Relaxed structures: SrTa4O11

In SrTa4O11, one Ta atom in 8 (site 2 of 2) was replaced by Mg, Ca or Te. All runs used one cell of 32 atoms, in which the atoms and the lattice relaxed.

SrTa4O11 (P6322), relaxed in PBEsol:
{"group": "P6_322", "cell": {"a": 6.241, "c": 12.364}, "sites": [["O", "4f", "1/3", "2/3", 0.0352], ["O", "6g", 0, 0.2466, 0], ["O", "12i", 0.0616, 0.4344, 0.6543], ["Sr", "2c", "1/3", "2/3", 0.25], ["Ta", "2d", "1/3", "2/3", 0.75], ["Ta", "6g", 0, 0.3592, 0.5]]}

Mg substituting for Ta (site 2 of 2) in SrTa4O11 (P6322), 1 in 8, spin-polarized, relaxed in PBEsol:
32
Lattice="6.296 0 0 -3.148 5.3552 0.005 0 0.0111 12.4354" pbc="T T T"
O 1.217 0 0
Mg 4.235 0 0
Ta 1.161 2.071 0.025
O -0.733 1.52 0.067
O -0.04 3.705 0.442
O 1.576 1.993 1.938
O 4.113 3.059 1.939
O 3.885 0.344 2.029
Ta 3.185 1.75 3.085
Sr 0.005 3.575 3.105
O 2.501 0.328 4.314
O 4.703 2.024 4.321
O 2.149 3.044 4.314
O -0.015 3.587 5.789
Ta 2.213 0.006 6.218
O 4.789 0.006 6.218
O 0.768 1.351 6.206
Ta 1.995 3.417 6.19
O 3.916 4.015 6.234
Ta 5.143 1.949 6.25
O 3.133 1.779 6.651
O -0.999 2.322 8.126
O 1.555 3.342 8.12
O -0.647 5.038 8.126
Sr 3.153 1.791 9.335
Ta 0.037 3.616 9.356
O 0.737 5.022 10.411
O 0.965 2.307 10.501
O -1.572 3.374 10.502
O 3.108 1.661 11.998
Ta 4.309 3.295 12.415
O 2.415 3.846 12.374

Mg substituting for Ta (site 2 of 2) in SrTa4O11 (P6322), 1 in 8, spin-polarized, relaxed in r2SCAN:
32
Lattice="6.2218 0 0 -3.1109 5.4237 0.0624 0 0.1444 12.5009" pbc="T T T"
O 1.191 0 0
Mg 4.225 0 0
O -0.734 1.561 0.052
Ta 1.153 2.15 0.073
O -0.054 3.808 0.48
O 1.513 2.012 2.007
O 4.053 3.047 1.986
O 3.963 0.473 2.081
Sr -0.032 3.678 3.128
Ta 3.067 1.928 3.205
O 2.49 0.383 4.313
O 4.661 2.143 4.395
O 2.116 3.174 4.368
O -0.006 3.689 5.884
O 0.756 1.383 6.249
Ta 2.253 0.072 6.25
O 4.65 0.072 6.25
Ta -1.107 2.003 6.266
Ta 2.004 3.565 6.297
O -2.355 4.185 6.314
O 3.105 1.879 6.679
O -0.995 2.394 8.195
O 1.55 3.425 8.169
O -0.621 5.185 8.25
Sr 3.079 1.89 9.436
Ta -0.044 3.64 9.359
O 0.852 5.095 10.482
O 0.942 2.521 10.577
O -1.598 3.556 10.556
O 3.057 1.76 12.084
Ta 4.264 3.418 12.491
O 2.376 4.007 12.511

Ca substituting for Ta (site 2 of 2) in SrTa4O11 (P6322), 1 in 8, spin-polarized, relaxed in PBEsol:
32
Lattice="6.4579 0 0 -3.2289 5.3727 0.0038 0 0.0081 12.4584" pbc="T T T"
O 1.38 0 0
Ca 4.271 0 0
Ta 1.247 1.945 0.033
O -0.745 1.692 0.082
O -0.012 3.506 0.613
O 1.681 1.945 1.925
O 4.19 3.061 1.919
O 3.961 0.286 2.214
Ta 3.287 1.789 3.1
Sr 0.01 3.511 3.175
O 2.177 3.012 4.34
O 2.54 0.344 4.355
O 4.791 2.084 4.356
O -0.028 3.619 5.827
Ta 2.158 0.004 6.229
O 5.013 0.004 6.229
O 0.752 1.364 6.206
Ta 2.025 3.436 6.209
Ta 5.254 1.944 6.254
O 3.981 4.017 6.256
O 3.201 1.762 6.635
O -1.051 2.369 8.122
O 1.562 3.296 8.106
O -0.689 5.036 8.108
Sr 3.239 1.87 9.287
Ta 0.058 3.591 9.362
O 0.732 5.095 10.249
O 0.961 2.32 10.543
O -1.548 3.435 10.537
O 3.217 1.874 11.849
Ta -1.982 3.436 12.429
O 2.484 3.688 12.38

Ca substituting for Ta (site 2 of 2) in SrTa4O11 (P6322), 1 in 8, spin-polarized, relaxed in r2SCAN:
32
Lattice="6.4902 0 0 -3.2451 5.3888 0.0151 0 0.0343 12.4619" pbc="T T T"
O 1.402 0 0
Ca 4.265 0 0
Ta 1.253 1.94 0.044
O -0.742 1.676 0.127
O -0.018 3.499 0.584
O 1.698 1.976 1.921
O 4.208 3.09 1.922
O 3.968 0.315 2.239
Ta 3.312 1.832 3.113
Sr 0.012 3.523 3.183
O 2.531 0.364 4.347
O 2.199 3.051 4.347
O 4.813 2.101 4.365
O -0.025 3.646 5.84
Ta 2.16 0.017 6.231
O 5.043 0.017 6.231
O 0.762 1.378 6.203
Ta 2.045 3.472 6.214
Ta 5.29 1.951 6.263
O 4.007 4.045 6.274
O 3.22 1.777 6.637
O -1.046 2.372 8.13
O 1.567 3.322 8.112
O -0.714 5.059 8.13
Sr 3.257 1.9 9.294
Ta 0.067 3.591 9.364
O 0.723 5.108 10.239
O 0.963 2.333 10.555
O -1.547 3.447 10.556
O 3.228 1.924 11.893
O 2.504 3.747 12.35
Ta -1.992 3.484 12.433

Te substituting for Ta (site 2 of 2) in SrTa4O11 (P6322), 1 in 8, relaxed in PBEsol:
32
Lattice="6.3969 0 0 -3.1984 5.3467 0.0047 0 0.0106 12.3414" pbc="T T T"
O 1.304 0 0
Te 4.239 0 0
Ta 1.168 1.939 0.008
O -0.838 1.53 0.062
O -0.028 3.609 0.442
O 1.62 1.978 1.91
O 4.161 3.076 1.916
O 3.928 0.306 2.002
Ta 3.214 1.801 3.088
Sr 0.003 3.532 3.121
O 2.578 0.335 4.277
O 4.776 2.032 4.278
O 2.204 3.043 4.266
O 0.007 3.593 5.756
Ta 2.203 0.005 6.171
O 4.971 0.005 6.171
O 0.797 1.367 6.15
Ta 5.235 1.937 6.178
Ta 2.036 3.42 6.168
O 3.996 3.991 6.196
O 3.205 1.765 6.59
O -0.994 2.314 8.08
O 1.577 3.326 8.068
O -0.62 5.022 8.069
Sr 3.202 1.826 9.225
Ta 0.015 3.556 9.258
O 0.729 5.051 10.344
O 0.963 2.281 10.43
O -1.579 3.379 10.436
O 3.171 1.749 11.904
Ta -2.03 3.419 12.338
O 2.361 3.828 12.284

Te substituting for Ta (site 2 of 2) in SrTa4O11 (P6322), 1 in 8, relaxed in r2SCAN:
32
Lattice="6.4101 0 0 -3.2051 5.3578 0.0034 0 0.0076 12.3436" pbc="T T T"
O 1.303 0 0
Te 4.253 0 0
O -0.845 1.509 0.049
Ta 1.165 1.936 0.007
O -0.034 3.612 0.434
O 1.624 1.974 1.907
O 4.166 3.079 1.913
O 3.948 0.312 1.996
Ta 3.221 1.801 3.09
Sr 0.004 3.537 3.116
O 2.578 0.337 4.276
O 4.786 2.026 4.279
O 2.217 3.051 4.266
O 0.008 3.6 5.763
Ta 2.198 0.004 6.172
O 4.984 0.004 6.172
O 0.798 1.364 6.15
Ta 5.251 1.932 6.179
Ta 2.046 3.434 6.168
O 4.003 4.002 6.197
O 3.213 1.766 6.584
O -0.989 2.314 8.081
O 1.581 3.339 8.068
O -0.627 5.029 8.071
Sr 3.209 1.829 9.231
Ta 0.016 3.565 9.257
O 0.961 2.286 10.434
O -1.581 3.392 10.44
O 0.743 5.054 10.351
O 3.171 1.753 11.913
Ta -2.04 3.43 12.34
O 2.36 3.857 12.298
